TiW2Mo2C5 (P3m1)

TiW2Mo2C5 was derived from TaW2Mo2C5 (P3m1; itself made from WC by substitution) by replacing Ta by Ti.

How was it computed?
The geometry is from r2SCAN (our DFT code, 500 eV cutoff) under symmetry constraints. Single-point runs followed with the hybrid HSE06 (our DFT code). Values from PBEsol (our DFT code) follow a separate relaxation.

Computing times, on virtual CPUs of a shared AMD EPYC server
Method | k-points | One run
r2SCAN (our DFT code) | 12×12×2 | 78 s on 1 CPU
PBEsol (our DFT code) | 12×12×2 | 54 s on 1 CPU
r2SCAN+SOC (VASP) | 12×12×2 | not given
OFR2 (VASP) | 12×12×2 | not given
SCAN (VASP) | 12×12×2 | not given
HSE06 (our DFT code) | 11×11×2 | 61 s on 6 CPUs
HISS (our DFT code) | 11×11×2 | 67 s on 6 CPUs
One run is the wall time to compute the 10-atom cell from scratch, at fixed geometry with those k-points, plus any analysis of its bands, orbitals and charges, which differs between methods.

r2SCAN tends to overstate a metal's moments. The formation energy's elemental references include diamond-cubic C. HSE06 tends to make a metal's bands too wide and its moments too large, so a GGA is often nearer to measurement. The spins were started parallel, and another order may lie lower.

What does the calculation predict?
Property | Method and value
Formation energy (eV/atom) | r2SCAN gives −0.242, PBEsol gives −0.235
Spin moment per atom (μB) | r2SCAN gives 0.06, HSE06 gives 0.05, PBEsol gives 0.06
Volume per atom (Å³) | r2SCAN gives 10.43, PBEsol gives 10.26
Bulk modulus (GPa) | PBEsol gives 349

It has no band gap in r2SCAN, and the states at the Fermi level are mainly Ti d, C p, Mo d and W d. It has none in HSE06 or HISS either.

What is known of its stability?
At 0 K, PBEsol finds no imaginary vibration at the zone centre.

Where are the atoms?
data_TiW2Mo2C5
_symmetry_space_group_name_H-M 'P3m1'
_symmetry_Int_Tables_number 156
_cell_length_a 2.926
_cell_length_b 2.926
_cell_length_c 14.063
_cell_angle_alpha 90
_cell_angle_beta 90
_cell_angle_gamma 120
loop_
_atom_site_label
_atom_site_fract_x
_atom_site_fract_y
_atom_site_fract_z
C1 0 0 0.0968
C2 0 0 0.3034
C3 0 0 0.5005
C4 0 0 0.6999
C5 0 0 0.8993
Mo1 0.3333 0.6667 0.398
Mo2 0.3333 0.6667 0.8004
Ti1 0.3333 0.6667 0.2004
W1 0.3333 0.6667 0.0018
W2 0.3333 0.6667 0.5994